Relaxed structures: GaAlP2

In GaAlP2, every P atom was replaced by As or Sb. Each began in the structure of GaAlP2, and the atoms and the lattice relaxed within its symmetry.

GaAlP2 (Pmm2), relaxed in LDA (GPAW):
{"group": "Pmm2", "cell": {"a": 3.846, "b": 11.531, "c": 5.435}, "sites": [["Al", "1a", 0, 0, 0.9998], ["Al", "2h", 0.5, 0.1666, 0.4996], ["Ga", "1d", 0.5, 0.5, 0.5005], ["Ga", "2g", 0, 0.3336, 0], ["P", "1b", 0, 0.5, 0.2503], ["P", "1c", 0.5, 0, 0.7501], ["P", "2g", 0, 0.1663, 0.2507], ["P", "2h", 0.5, 0.3329, 0.7493]]}

GaAlAs2 (Pmm2), relaxed in LDA (GPAW):
{"group": "Pmm2", "cell": {"a": 3.986, "b": 11.952, "c": 5.631}, "sites": [["Al", "1a", 0, 0, 0.9992], ["Al", "2h", 0.5, 0.1668, 0.4994], ["As", "1b", 0, 0.5, 0.2509], ["As", "1c", 0.5, 0, 0.7495], ["As", "2g", 0, 0.1665, 0.2502], ["As", "2h", 0.5, 0.3331, 0.7499], ["Ga", "1d", 0.5, 0.5, 0.501], ["Ga", "2g", 0, 0.3338, 0.0002]]}

GaAlSb2 (Pmm2), relaxed in LDA (GPAW):
{"group": "Pmm2", "cell": {"a": 4.298, "b": 12.907, "c": 6.061}, "sites": [["Al", "1a", 0, 0, 0.9993], ["Al", "2h", 0.5, 0.1681, 0.4995], ["Ga", "1d", 0.5, 0.5, 0.5012], ["Ga", "2g", 0, 0.3351, 0.0004], ["Sb", "1b", 0, 0.5, 0.2525], ["Sb", "1c", 0.5, 0, 0.7476], ["Sb", "2g", 0, 0.1683, 0.2479], ["Sb", "2h", 0.5, 0.3348, 0.7519]]}

GaAlAs2 (Pmm2), held on the lattice of GaAlP2, relaxed in LDA (GPAW):
{"group": "Pmm2", "cell": {"a": 3.846, "b": 11.531, "c": 5.435}, "sites": [["Al", "1a", 0, 0, 0.9993], ["Al", "2h", 0.5, 0.1666, 0.4993], ["As", "1b", 0, 0.5, 0.2509], ["As", "1c", 0.5, 0, 0.7498], ["As", "2g", 0, 0.1663, 0.2504], ["As", "2h", 0.5, 0.3328, 0.7496], ["Ga", "1d", 0.5, 0.5, 0.5011], ["Ga", "2g", 0, 0.3337, 0.0002]]}
